Relaxed structures: Ta2Si

In Ta2Si, one Ta atom in 16 was replaced by Ag, Cd or Pb. All runs used one cell of 24 atoms, in which the atoms and the lattice relaxed.

Ta2Si (I4/mcm), relaxed in r2SCAN+rVV10:
{"group": "I4/mcm", "cell": {"a": 6.154, "c": 5.039}, "sites": [["Si", "4a", 0, 0, 0.25], ["Ta", "8h", 0.1634, 0.3366, 0]]}

Ag substituting for Ta in Ta2Si (I4/mcm), 1 in 16, relaxed in r2SCAN:
{"group": "Imm2", "cell": {"a": 8.777, "b": 10.071, "c": 8.699}, "sites": [["Ag", "2b", 0, 0.5, 0.3426], ["Si", "8e", 0.2484, 0.1269, 0.7498], ["Si", "8e", 0.2499, 0.1251, 0.2493], ["Ta", "2a", 0, 0, 0.3358], ["Ta", "2a", 0, 0, 0.6642], ["Ta", "2b", 0, 0.5, 0.6621], ["Ta", "4c", 0.158, 0, 0.0025], ["Ta", "4c", 0.1641, 0.5, 0.9975], ["Ta", "4d", 0, 0.2501, 0.1639], ["Ta", "4d", 0, 0.2521, 0.836], ["Ta", "8e", 0.1612, 0.251, 0.4997]]}

Ag substituting for Ta in Ta2Si (I4/mcm), 1 in 16, relaxed in PBEsol:
{"group": "Imm2", "cell": {"a": 8.733, "b": 10.041, "c": 8.658}, "sites": [["Ag", "2b", 0, 0.5, 0.3433], ["Si", "8e", 0.2485, 0.1264, 0.7497], ["Si", "8e", 0.2498, 0.1252, 0.2493], ["Ta", "2a", 0, 0, 0.3361], ["Ta", "2a", 0, 0, 0.6634], ["Ta", "2b", 0, 0.5, 0.6623], ["Ta", "4c", 0.1575, 0, 0.0024], ["Ta", "4c", 0.1636, 0.5, 0.9974], ["Ta", "4d", 0, 0.2504, 0.1636], ["Ta", "4d", 0, 0.2519, 0.8366], ["Ta", "8e", 0.1608, 0.251, 0.4997]]}

Ag substituting for Ta in Ta2Si (I4/mcm), 1 in 16, relaxed in r2SCAN+rVV10:
{"group": "Imm2", "cell": {"a": 8.757, "b": 10.044, "c": 8.681}, "sites": [["Ag", "2b", 0, 0.5, 0.3426], ["Si", "8e", 0.2485, 0.1268, 0.7498], ["Si", "8e", 0.2499, 0.1251, 0.2493], ["Ta", "2a", 0, 0, 0.336], ["Ta", "2a", 0, 0, 0.6641], ["Ta", "2b", 0, 0.5, 0.6618], ["Ta", "4c", 0.158, 0, 0.0025], ["Ta", "4c", 0.164, 0.5, 0.9975], ["Ta", "4d", 0, 0.2501, 0.1638], ["Ta", "4d", 0, 0.2521, 0.8361], ["Ta", "8e", 0.1611, 0.251, 0.4997]]}

Ag substituting for Ta in Ta2Si (I4/mcm), 1 in 16, relaxed in HSE06:
{"group": "Imm2", "cell": {"a": 8.78, "b": 10.069, "c": 8.695}, "sites": [["Ag", "2b", 0, 0.5, 0.3418], ["Si", "8e", 0.2482, 0.1271, 0.7499], ["Si", "8e", 0.25, 0.125, 0.2493], ["Ta", "2a", 0, 0, 0.3353], ["Ta", "2a", 0, 0, 0.6654], ["Ta", "2b", 0, 0.5, 0.662], ["Ta", "4c", 0.1585, 0, 0.0028], ["Ta", "4c", 0.1648, 0.5, 0.9976], ["Ta", "4d", 0, 0.2495, 0.1645], ["Ta", "4d", 0, 0.2525, 0.8352], ["Ta", "8e", 0.1616, 0.2509, 0.4997]]}

Cd substituting for Ta in Ta2Si (I4/mcm), 1 in 16, relaxed in r2SCAN:
{"group": "Imm2", "cell": {"a": 8.819, "b": 10.081, "c": 8.702}, "sites": [["Cd", "2b", 0, 0.5, 0.3513], ["Si", "8e", 0.245, 0.1279, 0.7478], ["Si", "8e", 0.2495, 0.125, 0.2492], ["Ta", "2a", 0, 0, 0.3339], ["Ta", "2a", 0, 0, 0.6619], ["Ta", "2b", 0, 0.5, 0.6702], ["Ta", "4c", 0.1577, 0, 0.0019], ["Ta", "4c", 0.1639, 0.5, 0.9987], ["Ta", "4d", 0, 0.2517, 0.1643], ["Ta", "4d", 0, 0.2518, 0.8369], ["Ta", "8e", 0.1608, 0.2523, 0.4978]]}

Cd substituting for Ta in Ta2Si (I4/mcm), 1 in 16, relaxed in PBEsol:
{"group": "Imm2", "cell": {"a": 8.778, "b": 10.05, "c": 8.659}, "sites": [["Cd", "2b", 0, 0.5, 0.3519], ["Si", "8e", 0.245, 0.1274, 0.7478], ["Si", "8e", 0.2494, 0.1251, 0.2491], ["Ta", "2a", 0, 0, 0.3341], ["Ta", "2a", 0, 0, 0.6611], ["Ta", "2b", 0, 0.5, 0.6706], ["Ta", "4c", 0.157, 0, 0.0017], ["Ta", "4c", 0.1633, 0.5, 0.9985], ["Ta", "4d", 0, 0.2516, 0.8373], ["Ta", "4d", 0, 0.252, 0.1642], ["Ta", "8e", 0.1605, 0.2523, 0.4978]]}

Cd substituting for Ta in Ta2Si (I4/mcm), 1 in 16, relaxed in r2SCAN+rVV10:
{"group": "Imm2", "cell": {"a": 8.799, "b": 10.053, "c": 8.684}, "sites": [["Cd", "2b", 0, 0.5, 0.3512], ["Si", "8e", 0.2451, 0.1277, 0.7479], ["Si", "8e", 0.2495, 0.125, 0.2492], ["Ta", "2a", 0, 0, 0.3341], ["Ta", "2a", 0, 0, 0.6618], ["Ta", "2b", 0, 0.5, 0.6697], ["Ta", "4c", 0.1577, 0, 0.002], ["Ta", "4c", 0.1638, 0.5, 0.9987], ["Ta", "4d", 0, 0.2517, 0.1642], ["Ta", "4d", 0, 0.2518, 0.837], ["Ta", "8e", 0.1607, 0.2523, 0.4978]]}

Cd substituting for Ta in Ta2Si (I4/mcm), 1 in 16, relaxed in HSE06:
{"group": "Imm2", "cell": {"a": 8.819, "b": 10.077, "c": 8.7}, "sites": [["Cd", "2b", 0, 0.5, 0.3511], ["Si", "8e", 0.2447, 0.1281, 0.7479], ["Si", "8e", 0.2496, 0.1249, 0.2492], ["Ta", "2a", 0, 0, 0.3334], ["Ta", "2a", 0, 0, 0.663], ["Ta", "2b", 0, 0.5, 0.67], ["Ta", "4c", 0.1584, 0, 0.0023], ["Ta", "4c", 0.1647, 0.5, 0.9988], ["Ta", "4d", 0, 0.2512, 0.1647], ["Ta", "4d", 0, 0.2521, 0.8361], ["Ta", "8e", 0.1611, 0.2523, 0.4976]]}

Pb substituting for Ta in Ta2Si (I4/mcm), 1 in 16, relaxed in r2SCAN:
{"group": "Imm2", "cell": {"a": 8.887, "b": 10.102, "c": 8.698}, "sites": [["Pb", "2b", 0, 0.5, 0.3588], ["Si", "8e", 0.2385, 0.1295, 0.7466], ["Si", "8e", 0.2491, 0.1246, 0.2479], ["Ta", "2a", 0, 0, 0.3317], ["Ta", "2a", 0, 0, 0.6596], ["Ta", "2b", 0, 0.5, 0.6763], ["Ta", "4c", 0.1564, 0, 0.0018], ["Ta", "4c", 0.1658, 0.5, 0.0003], ["Ta", "4d", 0, 0.2539, 0.8382], ["Ta", "4d", 0, 0.2547, 0.1666], ["Ta", "8e", 0.1621, 0.2517, 0.4954]]}

Pb substituting for Ta in Ta2Si (I4/mcm), 1 in 16, relaxed in PBEsol:
{"group": "Imm2", "cell": {"a": 8.845, "b": 10.077, "c": 8.658}, "sites": [["Pb", "2b", 0, 0.5, 0.3593], ["Si", "8e", 0.2388, 0.1291, 0.7466], ["Si", "8e", 0.249, 0.1247, 0.2478], ["Ta", "2a", 0, 0, 0.3324], ["Ta", "2a", 0, 0, 0.6591], ["Ta", "2b", 0, 0.5, 0.6767], ["Ta", "4c", 0.1558, 0, 0.0016], ["Ta", "4c", 0.1653, 0.5, 0.9997], ["Ta", "4d", 0, 0.2539, 0.8387], ["Ta", "4d", 0, 0.2546, 0.1663], ["Ta", "8e", 0.1618, 0.2513, 0.4956]]}

Pb substituting for Ta in Ta2Si (I4/mcm), 1 in 16, relaxed in r2SCAN+rVV10:
{"group": "Imm2", "cell": {"a": 8.865, "b": 10.077, "c": 8.679}, "sites": [["Pb", "2b", 0, 0.5, 0.3586], ["Si", "8e", 0.2387, 0.1294, 0.7466], ["Si", "8e", 0.2491, 0.1246, 0.248], ["Ta", "2a", 0, 0, 0.332], ["Ta", "2a", 0, 0, 0.6595], ["Ta", "2b", 0, 0.5, 0.6759], ["Ta", "4c", 0.1564, 0, 0.0017], ["Ta", "4c", 0.1656, 0.5, 0.0003], ["Ta", "4d", 0, 0.2539, 0.8384], ["Ta", "4d", 0, 0.2547, 0.1665], ["Ta", "8e", 0.1619, 0.2517, 0.4954]]}

Pb substituting for Ta in Ta2Si (I4/mcm), 1 in 16, relaxed in HSE06:
{"group": "Imm2", "cell": {"a": 8.882, "b": 10.096, "c": 8.693}, "sites": [["Pb", "2b", 0, 0.5, 0.3587], ["Si", "8e", 0.2383, 0.1295, 0.7467], ["Si", "8e", 0.2492, 0.1246, 0.248], ["Ta", "2a", 0, 0, 0.3308], ["Ta", "2a", 0, 0, 0.6605], ["Ta", "2b", 0, 0.5, 0.6758], ["Ta", "4c", 0.1572, 0, 0.0022], ["Ta", "4c", 0.1667, 0.5, 0.0006], ["Ta", "4d", 0, 0.2542, 0.8375], ["Ta", "4d", 0, 0.2548, 0.1673], ["Ta", "8e", 0.1623, 0.2521, 0.495]]}
